Relaxed structures from a DFT study of O on As's site in BAs (F-43m)

They can include metastable forms and reference structures, such as a clean host or a free molecule. Learned potentials proposed many of the starting structures, and made any amorphous part.

A periodic cell (As26B27O, charge +1), relaxed in r2SCAN with forces of up to 0.25 eV/Å left:
54
Lattice="-7.1767 0 7.1767 0 7.1767 7.1767 -7.1767 7.1767 0" pbc="T T T"
B -2.393 0.001 2.391
B -4.783 2.389 2.395
B -2.412 4.821 2.411
B -0.205 2.615 2.593
As -3.594 3.599 3.581
As -6.015 5.979 3.556
As -8.383 8.361 3.603
B -7.175 2.381 4.798
B -2.394 2.435 4.793
B -4.762 4.829 4.759
B -7.168 7.176 4.792
B -4.784 9.551 4.774
As -6.002 3.619 5.959
As -8.38 5.982 5.968
As -3.58 6.008 5.971
As -10.754 8.351 5.973
As -5.98 8.376 5.975
As -8.364 10.779 5.988
B -4.585 2.602 6.97
B -7.168 4.814 7.184
B -2.368 4.83 7.162
B -9.561 7.17 7.185
B -4.78 7.19 7.177
B -7.175 9.566 7.181
B -2.379 9.552 7.176
B -4.76 11.915 7.158
B -14.092 7.174 7.432
As -8.385 3.613 8.341
As -10.786 5.972 8.339
O -13.117 7.797 8.345
As -5.98 6.004 8.369
As -8.375 8.374 8.37
As -3.582 8.376 8.372
As -10.747 10.795 8.39
As -5.98 10.755 8.371
As -8.341 13.157 8.412
B -12.191 7.19 9.325
B -4.792 4.812 9.562
B -7.177 7.189 9.575
B -9.58 9.556 9.568
B -7.197 11.915 9.595
As -10.855 8.37 10.668
As -8.376 6.003 10.768
As -5.976 8.375 10.768
As -8.383 10.732 10.774
As -13.134 10.793 10.781
As -10.758 13.16 10.768
B -7.189 4.827 11.987
B -9.564 7.2 11.959
B -9.569 11.944 11.96
B -11.964 14.347 11.961
As -10.75 10.731 13.141
As -8.288 8.365 13.237
As -13.123 13.15 13.183

A periodic cell (As26B27O, charge -1), relaxed in r2SCAN with forces of up to 0.16 eV/Å left:
54
Lattice="-7.1767 0 7.1767 0 7.1767 7.1767 -7.1767 7.1767 0" pbc="T T T"
B -6.91 7.13 0.283
B -5.023 7.143 2.159
B -4.786 2.401 2.406
B -9.558 7.195 2.409
B -0.099 2.559 2.485
As -3.589 3.607 3.591
As -6.006 5.981 3.576
As -8.345 8.408 3.563
B -7.181 2.408 4.825
B -2.387 2.411 4.792
B -9.574 4.794 4.793
B -4.788 4.828 4.776
B -11.962 7.198 4.816
B -7.182 7.196 4.78
As -5.986 3.633 5.985
As -8.387 6.013 5.975
As -3.586 6.015 5.973
As -10.802 8.415 6.021
As -5.986 8.391 5.971
As -8.375 10.791 5.984
B -4.722 2.552 7.109
B -9.551 2.4 7.185
B -7.189 4.829 7.181
B -2.381 4.835 7.186
B -9.591 7.197 7.185
B -4.787 7.204 7.181
B -7.186 9.581 7.183
As -8.381 3.626 8.373
As -10.776 5.977 8.355
As -5.987 6.014 8.377
O -13.125 7.647 8.37
As -8.392 8.393 8.376
As -3.58 8.387 8.377
As -10.78 10.809 8.371
As -5.984 10.769 8.375
As -8.354 13.161 8.407
B -9.588 4.824 9.575
B -4.785 4.825 9.585
B -7.188 7.206 9.584
B -9.607 9.587 9.569
B -7.205 11.93 9.607
As -10.882 8.377 10.657
As -8.387 6.01 10.776
As -5.986 8.39 10.786
As -8.394 10.743 10.784
As -13.17 10.8 10.76
As -10.763 13.189 10.779
B -11.973 9.583 11.941
B -7.18 4.828 11.985
B -9.581 7.226 11.959
As -10.755 10.744 13.144
As -13.139 13.16 13.177
As -8.287 8.362 13.254
B -11.939 11.934 14.338

A periodic cell (As26B27O, charge -1, net moment 2 μB), relaxed in r2SCAN with forces of up to 0.16 eV/Å left:
54
Lattice="-7.1767 0 7.1767 0 7.1767 7.1767 -7.1767 7.1767 0" pbc="T T T"
B -6.909 7.146 0.273
B -5.032 7.175 2.15
B -4.787 2.402 2.405
B -9.562 7.194 2.411
B -0.138 2.567 2.544
As -3.593 3.608 3.591
As -6.009 5.992 3.566
As -8.373 8.409 3.593
B -7.178 2.405 4.822
B -2.403 2.398 4.796
B -9.572 4.79 4.795
B -4.795 4.831 4.769
B -11.961 7.191 4.809
B -7.185 7.193 4.785
As -5.981 3.628 5.981
As -8.381 6.002 5.98
As -3.588 6.013 5.971
As -10.781 8.399 5.998
As -5.987 8.388 5.974
As -8.38 10.787 5.982
B -4.671 2.559 7.075
B -9.55 2.4 7.19
B -7.182 4.814 7.188
B -2.378 4.836 7.186
B -9.585 7.19 7.184
B -4.786 7.201 7.183
B -7.185 9.581 7.183
As -8.377 3.617 8.382
As -10.786 5.984 8.355
As -5.986 6.007 8.377
O -13.133 7.682 8.356
As -8.39 8.39 8.375
As -3.581 8.386 8.378
As -10.766 10.81 8.37
As -5.985 10.77 8.375
As -8.352 13.17 8.405
B -9.593 4.823 9.572
B -4.788 4.816 9.582
B -7.185 7.202 9.582
B -9.601 9.586 9.57
B -7.205 11.932 9.604
As -10.879 8.384 10.661
As -8.386 6.006 10.771
As -5.985 8.388 10.782
As -8.389 10.743 10.783
As -13.17 10.801 10.773
As -10.763 13.179 10.775
B -11.973 9.583 11.949
B -7.181 4.827 11.986
B -9.58 7.221 11.957
As -10.754 10.743 13.148
As -13.135 13.162 13.177
As -8.291 8.365 13.25
B -11.941 11.936 14.339

A periodic cell (As26B27O, charge -3), relaxed in r2SCAN with forces of up to 0.29 eV/Å left:
54
Lattice="-7.1767 0 7.1767 0 7.1767 7.1767 -7.1767 7.1767 0" pbc="T T T"
B -6.871 7.116 0.283
B -5.018 7.148 2.166
B -4.781 2.401 2.403
B -9.541 7.19 2.412
B -0.138 2.577 2.559
As -3.58 3.599 3.58
As -6.001 5.988 3.565
As -8.346 8.442 3.568
B -7.163 2.407 4.814
B -9.564 4.794 4.786
B -4.798 4.821 4.754
B -11.948 7.187 4.818
B -7.189 7.193 4.77
B -9.583 9.54 4.785
As -5.944 3.602 5.994
As -8.371 6.002 5.976
As -3.577 6.003 5.956
As -10.81 8.419 6.011
As -5.979 8.386 5.959
As -8.38 10.779 5.956
B -4.713 2.517 7.122
B -9.526 2.41 7.183
B -7.176 4.792 7.172
B -2.363 4.827 7.188
B -9.595 7.19 7.175
B -4.777 7.196 7.172
B -7.184 9.577 7.17
As -10.785 10.78 8.333
As -8.347 3.599 8.399
As -10.774 5.977 8.353
As -5.973 5.996 8.37
O -13.115 7.618 8.363
As -8.392 8.386 8.365
As -3.567 8.381 8.372
As -5.982 10.763 8.362
As -8.341 13.17 8.39
B -9.576 4.811 9.551
B -7.175 7.201 9.575
B -9.601 9.595 9.555
B -7.2 11.931 9.594
B -11.948 11.976 9.575
As -10.882 8.386 10.642
As -13.187 10.781 10.744
As -8.376 5.994 10.753
As -5.974 8.381 10.773
As -8.382 10.739 10.768
As -10.759 13.179 10.76
B -9.575 7.219 11.937
B -11.967 9.591 11.938
B -7.163 4.812 11.969
As -10.746 10.738 13.141
As -8.28 8.364 13.242
As -13.119 13.163 13.165
B -11.934 11.932 14.332

A periodic cell (As26B27O, net moment 1 μB), relaxed in r2SCAN with forces of up to 0.15 eV/Å left:
54
Lattice="-7.1767 0 7.1767 0 7.1767 7.1767 -7.1767 7.1767 0" pbc="T T T"
B -6.908 7.153 0.269
B -5.017 7.169 2.153
B -4.781 2.384 2.395
B -9.562 7.172 2.395
B -0.155 2.566 2.543
As -3.588 3.593 3.581
As -6.003 5.973 3.557
As -8.366 8.366 3.583
B -7.173 2.382 4.806
B -2.384 2.411 4.785
B -4.775 4.818 4.761
B -11.955 7.173 4.792
B -7.17 7.172 4.783
B -4.787 9.554 4.766
As -5.988 3.615 5.962
As -8.377 5.983 5.968
As -3.579 5.998 5.967
As -10.762 8.368 5.981
As -5.98 8.371 5.971
As -8.365 10.775 5.981
B -4.631 2.568 7.019
B -9.549 2.374 7.175
B -7.173 4.805 7.178
B -2.368 4.822 7.171
B -9.569 7.172 7.179
B -4.779 7.184 7.175
B -7.176 9.564 7.178
As -10.783 5.969 8.341
As -8.382 3.606 8.352
As -5.98 5.995 8.369
O -13.133 7.737 8.364
As -8.378 8.372 8.367
As -3.578 8.37 8.37
As -10.752 10.792 8.374
As -5.977 10.754 8.368
As -8.341 13.152 8.401
B -9.587 4.812 9.574
B -4.786 4.802 9.568
B -7.179 7.184 9.575
B -9.588 9.558 9.564
B -7.196 11.912 9.596
As -10.863 8.362 10.66
As -8.378 5.993 10.766
As -5.977 8.371 10.771
As -8.383 10.725 10.774
As -13.149 10.785 10.772
As -10.757 13.158 10.767
B -7.18 4.82 11.986
B -9.568 7.201 11.955
B -9.566 11.945 11.961
As -10.747 10.724 13.136
As -8.282 8.348 13.241
As -13.125 13.15 13.179
B -11.933 11.914 14.33

A periodic cell (As26B27O, charge -1, net moment 2 μB), relaxed in r2SCAN with forces of up to 0.12 eV/Å left:
54
Lattice="-7.1767 0 7.1767 0 7.1767 7.1767 -7.1767 7.1767 0" pbc="T T T"
B -2.398 2.392 0.005
B -7.193 4.807 2.39
B -2.412 4.782 2.384
B -9.564 7.175 2.391
B -4.681 7.05 2.549
B -0.143 2.512 2.55
As -3.605 3.587 3.588
As -5.993 5.978 3.607
As -8.392 8.374 3.607
B -2.428 2.388 4.813
B -4.805 4.763 4.812
B -0.019 4.797 4.813
B -7.197 7.172 4.805
B -2.396 7.172 4.814
B -4.802 9.566 4.807
As -6.027 3.566 5.962
As -8.398 5.971 5.983
As -3.602 5.969 5.991
As -10.801 8.342 5.966
As -6 8.368 5.993
As -8.398 10.768 5.99
B -6.941 0.252 7.134
B -5.06 2.128 7.134
B -7.2 4.766 7.177
B -9.601 7.168 7.18
B -4.8 7.169 7.191
B -7.2 9.569 7.19
B -9.591 11.954 7.208
B -4.799 11.968 7.18
O -13.173 8.362 7.621
As -8.382 3.574 8.389
As -10.795 5.986 8.387
As -6.002 5.962 8.369
As -8.404 8.367 8.369
As -3.595 8.371 8.372
As -10.881 10.663 8.353
As -5.999 10.774 8.371
As -8.303 13.245 8.351
B -7.199 7.169 9.568
B -9.614 9.559 9.567
B -4.802 9.568 9.569
B -11.985 11.93 9.568
As -8.408 10.777 10.72
As -10.769 13.136 10.723
As -8.394 5.975 10.765
As -10.786 8.362 10.784
As -6 8.368 10.755
As -13.183 10.759 10.785
B -7.228 9.592 11.92
B -11.953 14.318 11.921
B -9.588 11.956 11.954
As -8.376 8.393 13.144
As -13.151 13.167 13.143
As -10.776 10.766 13.162

A periodic cell (As26B27O, charge -1), relaxed in r2SCAN with forces of up to 0.19 eV/Å left:
54
Lattice="-7.1767 0 7.1767 0 7.1767 7.1767 -7.1767 7.1767 0" pbc="T T T"
B -7.196 4.809 2.389
B -2.411 4.781 2.382
B -9.559 7.173 2.39
B -0.124 2.494 2.547
B -4.7 7.067 2.547
As -3.601 3.588 3.588
As -6 5.988 3.602
As -8.378 8.369 3.6
B -4.804 4.766 4.811
B -0.02 4.791 4.812
B -7.197 7.171 4.811
B -2.401 7.169 4.812
B -9.599 9.565 4.812
B -4.802 9.566 4.812
As -6.026 3.565 5.963
As -8.397 5.972 5.985
As -3.604 5.969 5.991
As -10.801 8.346 5.965
As -5.999 8.368 5.996
As -8.397 10.765 5.991
B -6.946 0.249 7.146
B -5.059 2.131 7.145
B -7.199 4.768 7.178
B -9.602 7.169 7.179
B -4.799 7.168 7.192
B -7.2 9.568 7.193
B -2.398 9.568 7.179
B -9.591 11.954 7.207
B -4.801 11.968 7.179
O -13.177 8.364 7.626
As -10.883 10.662 8.346
As -8.299 13.247 8.345
As -8.381 3.576 8.389
As -10.795 5.986 8.39
As -6 5.964 8.371
As -8.406 8.367 8.372
As -3.592 8.37 8.372
As -5.998 10.773 8.372
B -7.199 7.17 9.567
B -9.621 9.562 9.566
B -4.8 9.567 9.568
B -11.982 11.928 9.566
As -8.411 10.776 10.721
As -10.769 13.136 10.723
As -8.395 5.971 10.764
As -10.798 8.367 10.778
As -6 8.368 10.755
As -13.176 10.748 10.779
B -7.228 9.591 11.922
B -11.953 14.32 11.924
B -9.588 11.957 11.954
As -8.378 8.388 13.143
As -13.154 13.168 13.142
As -10.777 10.765 13.161

A periodic cell (As63B64O, charge +1), relaxed in r2SCAN with forces of up to 0.10 eV/Å left:
128
Lattice="-9.5689 0 9.5689 0 9.5689 9.5689 -9.5689 9.5689 0" pbc="T T T"
B -4.782 2.397 2.394
B -2.409 4.823 2.417
B -0.209 2.608 2.603
As -3.597 3.604 3.591
As -5.988 5.993 3.579
As -8.403 8.373 3.56
As -10.783 10.752 3.607
B -4.783 0.001 4.785
B -7.174 2.397 4.785
B -2.41 2.424 4.802
B -9.572 4.776 4.795
B -4.787 4.81 4.782
B -0.024 4.823 4.803
B -7.178 7.199 4.765
B -9.566 9.568 4.788
As -5.978 3.604 5.971
As -8.378 5.997 5.967
As -3.587 5.999 5.981
As -10.769 8.374 5.978
As -5.989 8.391 5.966
As -13.156 10.763 5.981
As -8.376 10.771 5.975
As -10.767 13.172 5.99
B -9.56 2.389 7.189
B -4.766 2.424 7.159
B -11.956 4.783 7.181
B -7.152 4.823 7.159
B -2.388 4.809 7.18
B -9.565 7.188 7.176
B -4.774 7.211 7.168
B -11.96 9.571 7.177
B -7.176 9.581 7.173
B -9.569 11.966 7.176
As -8.387 3.619 8.36
As -10.766 5.993 8.37
As -5.971 6.015 8.365
As -13.158 8.373 8.367
As -8.373 8.388 8.369
As -3.571 8.392 8.382
As -15.53 10.752 8.354
As -10.767 10.77 8.37
As -5.977 10.772 8.372
As -13.147 13.171 8.371
As -8.371 13.158 8.37
As -10.755 15.561 8.382
B -6.969 2.603 9.362
B -4.765 4.822 9.545
B -11.947 2.388 9.576
B -9.557 4.817 9.579
B -11.961 7.187 9.572
B -7.171 7.201 9.565
B -2.372 7.199 9.572
B -14.348 9.568 9.569
B -9.568 9.581 9.569
B -4.779 9.581 9.569
B -11.96 11.966 9.567
B -7.174 11.966 9.569
B -9.566 14.351 9.571
B -18.883 9.581 9.818
As -10.776 3.621 10.749
As -15.574 8.37 10.731
As -13.169 5.996 10.759
As -8.372 6.015 10.765
As -10.768 8.387 10.764
As -5.976 8.389 10.767
O -17.931 10.212 10.755
As -13.161 10.771 10.76
As -8.372 10.774 10.766
As -3.582 10.771 10.769
As -15.536 13.188 10.78
As -10.767 13.159 10.766
As -5.976 13.159 10.766
As -8.372 15.543 10.765
As -13.143 15.566 10.772
As -10.735 17.941 10.796
B -16.99 9.581 11.711
B -7.185 4.818 11.951
B -14.371 7.198 11.957
B -9.571 7.201 11.965
B -4.783 7.188 11.958
B -11.964 9.581 11.961
B -7.175 9.582 11.962
B -2.394 9.567 11.959
B -14.364 11.958 11.953
B -9.569 11.967 11.963
B -11.97 14.345 11.965
B -7.177 14.352 11.96
B -9.591 16.709 11.983
As -15.655 10.77 13.05
As -13.171 8.391 13.148
As -10.772 6.016 13.165
As -8.37 8.389 13.161
As -10.765 10.772 13.159
As -5.975 10.77 13.162
As -13.167 13.15 13.158
As -17.924 13.19 13.17
As -8.372 13.16 13.162
As -10.775 15.525 13.168
As -15.544 15.563 13.161
As -13.153 17.942 13.162
B -14.4 9.585 14.306
B -16.752 11.958 14.341
B -14.355 14.352 14.35
B -11.97 7.211 14.363
B -7.178 7.188 14.354
B -9.568 9.581 14.358
B -11.965 11.96 14.357
B -11.961 16.739 14.355
As -13.157 10.764 15.549
As -15.548 13.15 15.538
As -13.155 15.544 15.55
As -10.755 8.392 15.566
As -8.367 10.771 15.554
As -10.765 13.149 15.56
As -17.934 15.566 15.562
As -15.544 17.941 15.552
B -7.177 9.568 16.741
B -14.349 11.96 16.741
B -16.742 14.344 16.736
B -14.351 16.739 16.744
B -9.565 7.197 16.764
B -11.913 9.586 16.792
As -13.145 13.148 17.941
As -15.537 15.524 17.93
As -10.656 10.768 18.048
As -17.909 17.939 17.967
B -14.342 14.343 19.134
B -16.722 16.708 19.114

A periodic cell (As63B64O, charge -1, net moment 2 μB), relaxed in r2SCAN with forces of up to 0.16 eV/Å left:
128
Lattice="-9.5689 0 9.5689 0 9.5689 9.5689 -9.5689 9.5689 0" pbc="T T T"
B -4.777 2.396 2.392
B -7.174 4.792 2.393
B -2.398 4.789 2.391
B -9.554 7.207 2.396
B -4.78 7.171 2.39
B -11.933 9.585 2.396
B -0.134 2.526 2.547
B -7.044 9.435 2.547
As -3.584 3.587 3.598
As -5.981 5.984 3.598
As -8.361 8.373 3.615
As -10.765 10.778 3.614
B -4.786 4.784 4.792
B -11.958 7.181 4.782
B -7.181 7.165 4.815
B -2.392 7.178 4.792
B -9.565 9.574 4.799
B -4.773 9.573 4.813
B -11.974 11.958 4.815
B -7.182 11.957 4.798
B -9.566 14.366 4.813
As -5.984 3.584 5.985
As -8.375 5.968 5.995
As -3.589 5.98 5.992
As -10.764 8.374 5.987
As -5.975 8.367 6.001
As -13.169 10.763 5.995
As -8.373 10.765 5.997
As -10.77 13.162 6
B -7.186 4.769 7.189
B -9.573 7.172 7.185
B -4.779 7.171 7.202
B -11.967 9.566 7.185
B -7.175 9.567 7.191
B -14.37 11.953 7.189
B -9.571 11.964 7.191
B -4.781 11.964 7.184
B -11.967 14.359 7.202
B -7.175 14.358 7.185
As -8.406 3.573 8.353
As -10.771 5.975 8.377
As -5.988 5.963 8.386
As -13.163 8.367 8.378
As -8.373 8.367 8.381
As -3.571 8.38 8.386
As -15.564 10.732 8.353
As -10.771 10.764 8.381
As -5.975 10.765 8.382
As -13.175 13.149 8.386
As -8.373 13.162 8.382
As -10.758 15.567 8.386
B -9.312 0.258 9.517
B -7.436 2.134 9.514
B -11.951 2.401 9.568
B -14.35 4.789 9.57
B -9.578 4.774 9.568
B -16.737 7.187 9.568
B -11.966 7.172 9.571
B -7.18 7.168 9.578
B -14.364 9.561 9.568
B -9.572 9.567 9.575
B -4.775 9.572 9.578
B -11.971 11.959 9.578
B -7.175 11.964 9.575
B -14.404 14.304 9.589
B -9.567 14.363 9.579
B -11.911 16.797 9.589
O -17.942 10.766 10.022
As -10.763 3.586 10.781
As -13.158 5.979 10.774
As -8.378 5.964 10.767
As -15.551 8.374 10.781
As -10.77 8.368 10.767
As -5.976 8.368 10.767
As -13.174 10.76 10.767
As -8.373 10.765 10.767
As -3.573 10.769 10.767
As -15.668 13.039 10.762
As -10.769 13.161 10.767
As -5.977 13.161 10.768
As -13.157 15.55 10.767
As -8.369 15.565 10.767
As -10.647 18.061 10.762
B -9.572 7.169 11.96
B -11.97 9.566 11.961
B -7.175 9.567 11.961
B -14.383 11.946 11.964
B -9.572 11.963 11.961
B -16.761 14.325 11.964
B -11.965 14.358 11.965
B -14.35 16.742 11.965
As -13.177 13.152 13.143
As -15.555 15.53 13.143
As -10.76 15.568 13.143
As -13.139 17.947 13.143
As -10.766 5.976 13.165
As -13.161 8.372 13.165
As -8.374 8.366 13.152
As -15.551 10.752 13.181
As -10.772 10.763 13.152
As -5.975 10.766 13.152
As -17.955 13.156 13.181
As -8.372 13.162 13.152
B -9.57 9.568 14.346
B -4.772 9.567 14.341
B -11.975 11.965 14.34
B -7.176 11.962 14.346
B -9.572 14.366 14.34
B -16.743 16.733 14.34
B -14.358 14.35 14.351
As -8.373 10.764 15.536
As -10.781 13.172 15.515
As -13.158 15.549 15.541
As -15.535 17.927 15.515
As -10.761 8.376 15.554
As -13.146 10.767 15.563
As -15.551 13.156 15.555
As -17.94 15.561 15.563
B -9.597 11.988 16.697
B -11.965 14.356 16.738
B -14.352 16.744 16.738
B -16.72 19.111 16.698
B -11.947 9.578 16.757
B -19.129 16.761 16.758
As -10.752 10.797 17.922
As -13.153 13.161 17.945
As -15.545 15.553 17.945
As -17.91 17.955 17.922

A periodic cell (As63B64O, net moment 1 μB), relaxed in r2SCAN with forces of up to 0.21 eV/Å left:
128
Lattice="-9.5689 0 9.5689 0 9.5689 9.5689 -9.5689 9.5689 0" pbc="T T T"
B -9.314 9.54 0.252
B -7.426 9.543 2.14
B -4.783 2.398 2.394
B -7.175 4.781 2.395
B -11.955 9.568 2.393
B -0.155 2.578 2.548
As -3.589 3.601 3.586
As -5.984 5.991 3.584
As -8.404 8.359 3.566
As -10.765 10.767 3.586
B -4.784 0.005 4.786
B -7.175 2.399 4.788
B -2.399 2.409 4.79
B -9.57 4.774 4.798
B -4.785 4.8 4.782
B -7.182 7.195 4.769
B -9.571 9.569 4.776
As -5.98 3.602 5.98
As -8.378 6 5.971
As -3.591 5.998 5.981
As -10.772 8.382 5.974
As -5.986 8.389 5.964
As -13.158 10.772 5.98
As -8.379 10.77 5.967
As -10.765 13.169 5.98
B -9.556 2.394 7.197
B -4.779 2.409 7.171
B -11.959 4.786 7.178
B -7.17 4.82 7.163
B -2.391 4.801 7.176
B -9.572 7.192 7.172
B -4.78 7.204 7.172
B -16.746 9.568 7.182
B -11.963 9.576 7.175
B -7.178 9.582 7.167
B -9.57 11.965 7.171
As -8.379 3.622 8.37
As -10.769 5.995 8.369
As -5.979 6.007 8.369
As -13.163 8.381 8.366
As -8.373 8.388 8.366
As -3.572 8.391 8.377
As -15.552 10.764 8.373
As -10.769 10.774 8.369
As -5.975 10.77 8.366
As -13.157 13.171 8.371
As -8.372 13.156 8.369
As -10.761 15.559 8.376
B -7.019 2.579 9.412
B -7.153 16.699 9.545
B -11.941 2.396 9.583
B -14.341 4.773 9.567
B -9.567 4.816 9.573
B -4.771 4.821 9.561
B -11.965 7.192 9.566
B -7.175 7.2 9.567
B -2.377 7.195 9.572
B -14.36 9.568 9.568
B -9.572 9.58 9.566
B -4.776 9.582 9.569
B -11.967 11.967 9.567
B -7.175 11.961 9.565
B -9.572 14.35 9.566
As -15.57 8.357 10.734
As -10.769 3.623 10.762
As -13.168 6 10.759
As -8.373 6.008 10.765
As -10.772 8.389 10.764
As -5.975 8.389 10.765
O -17.938 10.119 10.753
As -13.169 10.77 10.76
As -8.374 10.771 10.765
As -3.579 10.771 10.771
As -15.546 13.191 10.771
As -10.769 13.156 10.766
As -5.98 13.156 10.763
As -8.374 15.534 10.765
As -13.147 15.569 10.769
As -10.744 17.927 10.797
B -14.378 11.961 11.948
B -11.977 4.821 11.967
B -7.18 4.816 11.96
B -14.368 7.194 11.956
B -9.571 7.202 11.963
B -4.781 7.192 11.963
B -11.971 9.581 11.961
B -7.176 9.58 11.963
B -9.573 11.962 11.964
B -11.975 14.343 11.963
B -9.593 16.699 11.985
As -15.666 10.762 13.041
As -10.768 6.006 13.158
As -13.173 8.388 13.153
As -8.373 8.39 13.164
As -10.772 10.77 13.163
As -5.979 10.772 13.161
As -13.175 13.148 13.154
As -17.939 13.192 13.162
As -8.375 13.156 13.159
As -10.778 15.517 13.17
As -15.545 15.564 13.163
As -13.152 17.948 13.164
B -14.402 9.589 14.304
B -16.759 11.962 14.329
B -9.577 4.822 14.369
B -11.967 7.201 14.358
B -7.176 7.192 14.357
B -9.571 9.581 14.363
B -11.967 11.966 14.358
B -14.355 14.354 14.352
B -11.96 16.741 14.353
As -13.157 10.767 15.55
As -15.553 13.147 15.532
As -13.157 15.55 15.548
As -10.763 8.389 15.565
As -8.367 10.771 15.557
As -10.763 13.148 15.565
As -17.937 15.569 15.561
As -15.544 17.947 15.555
B -14.349 11.965 16.74
B -16.744 14.343 16.732
B -14.353 16.74 16.746
B -9.566 7.195 16.76
B -11.911 9.591 16.796
As -13.141 13.148 17.943
As -15.537 15.518 17.929
As -17.91 17.925 17.961
As -10.651 10.771 18.056

A periodic cell (As26B27O, charge +1), relaxed in r2SCAN with forces of up to 0.22 eV/Å left:
54
Lattice="-7.1767 0 7.1767 0 7.1767 7.1767 -7.1767 7.1767 0" pbc="T T T"
B -2.423 4.815 2.42
B -0.234 2.628 2.617
As -5.988 6.02 3.506
As -3.601 3.588 3.584
As -8.399 8.357 3.614
B -2.427 2.423 4.823
B -4.777 4.781 4.788
B -0.03 4.82 4.823
B -7.153 7.173 4.771
B -2.389 7.167 4.789
B -4.782 9.543 4.771
As -8.344 5.954 5.945
As -5.985 3.518 6.013
As -3.585 5.976 5.976
As -10.762 8.319 5.976
As -5.975 8.366 5.973
As -8.375 10.768 5.995
B -9.528 7.147 7.147
B -7.158 4.774 7.17
B -2.394 4.787 7.179
B -4.779 7.171 7.175
B -2.382 9.547 7.17
B -7.169 9.56 7.177
B -14.071 7.283 7.295
B -12.063 9.3 7.282
O -12.917 8.113 8.113
As -8.399 3.613 8.336
As -10.762 5.976 8.306
As -5.977 5.974 8.362
As -8.366 8.359 8.357
As -3.582 8.368 8.362
As -10.808 10.687 8.382
As -5.968 10.756 8.357
As -8.293 13.201 8.382
B -12.062 7.27 9.306
B -4.785 4.771 9.551
B -7.169 7.172 9.564
B -2.378 7.175 9.55
B -9.555 9.559 9.563
B -4.781 9.56 9.564
B -7.17 11.944 9.564
As -10.809 8.377 10.681
As -8.357 10.746 10.745
As -10.739 13.13 10.726
As -8.373 5.992 10.76
As -5.969 8.36 10.756
As -13.142 10.79 10.79
B -9.549 11.939 11.938
B -11.929 14.32 11.924
B -7.172 9.561 11.951
As -10.74 10.733 13.122
As -8.301 8.373 13.195
As -13.105 13.155 13.152
B -11.933 11.92 14.323

A periodic cell (As26B27O, net moment 1 μB), relaxed in r2SCAN with forces of up to 0.25 eV/Å left:
54
Lattice="-7.1767 0 7.1767 0 7.1767 7.1767 -7.1767 7.1767 0" pbc="T T T"
B -7.2 4.797 2.404
B -2.418 4.777 2.412
As -6.023 6.056 3.547
As -8.319 8.347 3.547
As -3.612 3.585 3.602
B -7.201 2.376 4.824
B -2.425 2.386 4.801
B -0.036 4.742 4.769
B -9.579 4.791 4.817
B -4.812 4.775 4.799
B -11.994 7.168 4.825
B -7.199 7.174 4.818
B -2.453 7.159 4.769
B -4.788 9.584 4.833
As -8.387 5.982 6.007
As -3.624 5.968 5.988
As -5.996 8.375 6
As -8.403 10.745 5.987
As -6.013 3.533 6.066
As -10.84 8.357 6.067
B -0.18 7.017 7.048
B -2.452 4.741 7.182
B -7.195 4.786 7.202
B -9.585 7.177 7.2
B -4.804 7.173 7.2
B -7.197 9.568 7.201
B -2.404 9.554 7.195
B -4.816 11.971 7.196
B -12.097 9.447 7.481
As -8.326 3.528 8.376
As -10.841 6.048 8.375
As -5.994 5.98 8.398
As -8.39 8.375 8.396
As -3.604 8.369 8.39
As -10.797 10.748 8.432
As -6 10.768 8.39
As -8.424 13.125 8.371
O -12.919 8.626 8.65
B -12.105 7.447 9.478
B -14.107 9.438 9.476
B -7.197 7.174 9.594
B -9.561 9.587 9.616
B -4.806 9.564 9.591
B -11.963 11.981 9.615
B -9.578 14.347 9.583
As -8.401 5.97 10.77
As -10.798 8.408 10.772
As -6 8.369 10.789
As -13.144 10.749 10.772
As -8.368 10.777 10.799
As -10.772 13.175 10.799
As -8.426 8.353 13.15
As -10.772 10.777 13.193
As -13.198 13.123 13.15

A periodic cell (As26B27O, charge +1), relaxed in HSE06:
54
Lattice="-7.1767 0 7.1767 0 7.1767 7.1767 -7.1767 7.1767 0" pbc="T T T"
B -4.782 2.387 2.397
B -2.414 4.824 2.413
B -9.567 7.174 2.392
B -0.213 2.618 2.602
As -6.012 5.977 3.549
As -3.595 3.602 3.578
As -8.391 8.356 3.611
B -7.174 2.376 4.801
B -2.394 2.439 4.794
B -4.764 4.831 4.758
B -0.015 4.831 4.816
B -7.166 7.17 4.788
B -4.786 9.548 4.773
As -6.005 3.628 5.951
As -8.379 5.98 5.965
As -3.58 6.011 5.967
As -10.746 8.347 5.968
As -5.983 8.372 5.973
As -8.363 10.782 5.99
B -4.567 2.622 6.954
B -7.168 4.814 7.188
B -2.364 4.836 7.162
B -9.562 7.165 7.186
B -4.778 7.191 7.177
B -2.376 9.548 7.175
B -7.175 9.566 7.18
B -4.758 11.91 7.155
B -14.088 7.175 7.437
As -8.393 3.617 8.339
As -10.792 5.969 8.337
As -5.981 6.009 8.369
O -13.124 7.805 8.355
As -8.376 8.372 8.365
As -3.579 8.374 8.373
As -10.736 10.806 8.392
As -5.978 10.754 8.37
As -8.335 13.158 8.409
B -12.195 7.189 9.326
B -4.795 4.813 9.562
B -7.181 7.19 9.578
B -9.583 9.55 9.566
B -7.2 11.909 9.597
As -10.858 8.365 10.668
As -8.379 6.005 10.77
As -5.975 8.371 10.769
As -8.385 10.723 10.774
As -13.134 10.8 10.788
As -10.756 13.157 10.766
B -9.567 7.203 11.959
B -9.567 11.941 11.96
B -11.961 14.346 11.963
As -10.748 10.726 13.137
As -8.286 8.356 13.238
As -13.12 13.151 13.186
